Relaxed structures: SrNbIr

In SrNbIr, one Nb atom in 8 was replaced by Zr, Hf or W. All runs used one cell of 24 atoms, in which the atoms and the lattice relaxed.

SrNbIr (P4/nmm), relaxed in PBEsol:
{"group": "P4/nmm", "origin": 2, "cell": {"a": 4.532, "c": 7.229}, "sites": [["Ir", "2c", 0.25, 0.25, 0.8361], ["Nb", "2a", 0.25, 0.75, 0], ["Sr", "2c", 0.25, 0.25, 0.3552]]}

SrNbIr (P4/nmm), relaxed in r2SCAN+SOC:
{"group": "P4/nmm", "origin": 2, "cell": {"a": 4.557, "c": 7.324}, "sites": [["Ir", "2c", 0.25, 0.25, 0.8365], ["Nb", "2a", 0.25, 0.75, 0], ["Sr", "2c", 0.25, 0.25, 0.3551]]}

SrNbIr (P4/nmm), relaxed in HSE06:
{"group": "P4/nmm", "origin": 2, "cell": {"a": 4.516, "c": 7.561}, "sites": [["Ir", "2c", 0.25, 0.25, 0.8408], ["Nb", "2a", 0.25, 0.75, 0], ["Sr", "2c", 0.25, 0.25, 0.35]]}

Zr substituting for Nb in SrNbIr (P4/nmm), 1 in 8, relaxed in r2SCAN:
{"group": "I-4m2", "cell": {"a": 9.152, "c": 14.669}, "sites": [["Ir", "8i", 0, 0.2491, 0.5814], ["Ir", "8i", 0, 0.2577, 0.0824], ["Nb", "2b", 0, 0, 0.5], ["Nb", "4f", 0, 0.5, 0.5021], ["Nb", "8g", 0.2498, 0.2498, 0.5], ["Sr", "8i", 0, 0.2508, 0.3234], ["Sr", "8i", 0, 0.2513, 0.8209], ["Zr", "2a", 0, 0, 0]]}

Zr substituting for Nb in SrNbIr (P4/nmm), 1 in 8, relaxed in PBEsol:
{"group": "I-4m2", "cell": {"a": 9.093, "c": 14.433}, "sites": [["Ir", "8i", 0, 0.2491, 0.5823], ["Ir", "8i", 0, 0.2575, 0.0833], ["Nb", "2b", 0, 0, 0.5], ["Nb", "4f", 0, 0.5, 0.5022], ["Nb", "8g", 0.2498, 0.2498, 0.5], ["Sr", "8i", 0, 0.2508, 0.3232], ["Sr", "8i", 0, 0.2512, 0.8207], ["Zr", "2a", 0, 0, 0]]}

Zr substituting for Nb in SrNbIr (P4/nmm), 1 in 8, relaxed in r2SCAN+SOC:
{"group": "I-4m2", "cell": {"a": 9.137, "c": 14.666}, "sites": [["Ir", "8i", 0, 0.249, 0.5822], ["Ir", "8i", 0, 0.2578, 0.0831], ["Nb", "2b", 0, 0, 0.5], ["Nb", "4f", 0, 0.5, 0.5024], ["Nb", "8g", 0.2497, 0.2497, 0.5], ["Sr", "8i", 0, 0.251, 0.8207], ["Sr", "8i", 0, 0.251, 0.3234], ["Zr", "2a", 0, 0, 0]]}

Zr substituting for Nb in SrNbIr (P4/nmm), 1 in 8, relaxed in HSE06:
{"group": "I-4m2", "cell": {"a": 9.045, "c": 15.217}, "sites": [["Ir", "8i", 0, 0.2489, 0.58], ["Ir", "8i", 0, 0.2582, 0.0808], ["Nb", "2b", 0, 0, 0.5], ["Nb", "4f", 0, 0.5, 0.5025], ["Nb", "8g", 0.2495, 0.2495, 0.5], ["Sr", "8i", 0, 0.2507, 0.8233], ["Sr", "8i", 0, 0.2516, 0.3264], ["Zr", "2a", 0, 0, 0]]}

Hf substituting for Nb in SrNbIr (P4/nmm), 1 in 8, relaxed in r2SCAN:
{"group": "I-4m2", "cell": {"a": 9.136, "c": 14.71}, "sites": [["Hf", "2a", 0, 0, 0], ["Ir", "8i", 0, 0.2496, 0.5811], ["Ir", "8i", 0, 0.2564, 0.0828], ["Nb", "2b", 0, 0, 0.5], ["Nb", "4f", 0, 0.5, 0.5014], ["Nb", "8g", 0.2495, 0.2495, 0], ["Sr", "8i", 0, 0.2504, 0.3237], ["Sr", "8i", 0, 0.2511, 0.8212]]}

Hf substituting for Nb in SrNbIr (P4/nmm), 1 in 8, relaxed in PBEsol:
{"group": "I-4m2", "cell": {"a": 9.078, "c": 14.468}, "sites": [["Hf", "2a", 0, 0, 0], ["Ir", "8i", 0, 0.2496, 0.582], ["Ir", "8i", 0, 0.2565, 0.0838], ["Nb", "2b", 0, 0, 0.5], ["Nb", "4f", 0, 0.5, 0.5014], ["Nb", "8g", 0.2495, 0.2495, 0], ["Sr", "8i", 0, 0.2505, 0.3234], ["Sr", "8i", 0, 0.251, 0.8209]]}

Hf substituting for Nb in SrNbIr (P4/nmm), 1 in 8, relaxed in r2SCAN+SOC:
{"group": "I-4m2", "cell": {"a": 9.117, "c": 14.723}, "sites": [["Hf", "2a", 0, 0, 0], ["Ir", "8i", 0, 0.2495, 0.5819], ["Ir", "8i", 0, 0.2564, 0.0835], ["Nb", "2b", 0, 0, 0.5], ["Nb", "4f", 0, 0.5, 0.5016], ["Nb", "8g", 0.2495, 0.2495, 0], ["Sr", "8i", 0, 0.2506, 0.3237], ["Sr", "8i", 0, 0.2507, 0.8211]]}

Hf substituting for Nb in SrNbIr (P4/nmm), 1 in 8, relaxed in HSE06:
{"group": "I-4m2", "cell": {"a": 9.03, "c": 15.273}, "sites": [["Hf", "2a", 0, 0, 0], ["Ir", "8i", 0, 0.2493, 0.5797], ["Ir", "8i", 0, 0.2573, 0.0812], ["Nb", "2b", 0, 0, 0.5], ["Nb", "4f", 0, 0.5, 0.5018], ["Nb", "8g", 0.2499, 0.2499, 0], ["Sr", "8i", 0, 0.2508, 0.8238], ["Sr", "8i", 0, 0.251, 0.3265]]}

W substituting for Nb in SrNbIr (P4/nmm), 1 in 8, relaxed in r2SCAN:
{"group": "I-4m2", "cell": {"a": 9.104, "c": 14.704}, "sites": [["Ir", "8i", 0, 0.2446, 0.0802], ["Ir", "8i", 0, 0.2505, 0.5807], ["Nb", "2b", 0, 0, 0.5], ["Nb", "4f", 0, 0.5, 0.0018], ["Nb", "8g", 0.2499, 0.2499, 0.5], ["Sr", "8i", 0, 0.2493, 0.8236], ["Sr", "8i", 0, 0.2497, 0.322], ["W", "2a", 0, 0, 0]]}

W substituting for Nb in SrNbIr (P4/nmm), 1 in 8, relaxed in PBEsol:
{"group": "I-4m2", "cell": {"a": 9.048, "c": 14.473}, "sites": [["Ir", "8i", 0, 0.245, 0.081], ["Ir", "8i", 0, 0.2505, 0.5817], ["Nb", "2b", 0, 0, 0.5], ["Nb", "4f", 0, 0.5, 0.0016], ["Nb", "8g", 0.2499, 0.2499, 0.5], ["Sr", "8i", 0, 0.2493, 0.8233], ["Sr", "8i", 0, 0.2498, 0.3217], ["W", "2a", 0, 0, 0]]}

W substituting for Nb in SrNbIr (P4/nmm), 1 in 8, relaxed in r2SCAN+SOC:
{"group": "I-4m2", "cell": {"a": 9.096, "c": 14.666}, "sites": [["Ir", "8i", 0, 0.2446, 0.0809], ["Ir", "8i", 0, 0.2506, 0.5814], ["Nb", "2b", 0, 0, 0.5], ["Nb", "4f", 0, 0.5, 0.0018], ["Nb", "8g", 0.25, 0.25, 0.5], ["Sr", "8i", 0, 0.2494, 0.8234], ["Sr", "8i", 0, 0.2497, 0.3218], ["W", "2a", 0, 0, 0]]}

W substituting for Nb in SrNbIr (P4/nmm), 1 in 8, relaxed in HSE06:
{"group": "I-4m2", "cell": {"a": 9.023, "c": 15.063}, "sites": [["Ir", "8i", 0, 0.2448, 0.0789], ["Ir", "8i", 0, 0.2505, 0.5795], ["Nb", "2b", 0, 0, 0.5], ["Nb", "4f", 0, 0.5, 0.0016], ["Nb", "8g", 0.25, 0.25, 0.5], ["Sr", "8i", 0, 0.2495, 0.8256], ["Sr", "8i", 0, 0.2497, 0.3239], ["W", "2a", 0, 0, 0]]}
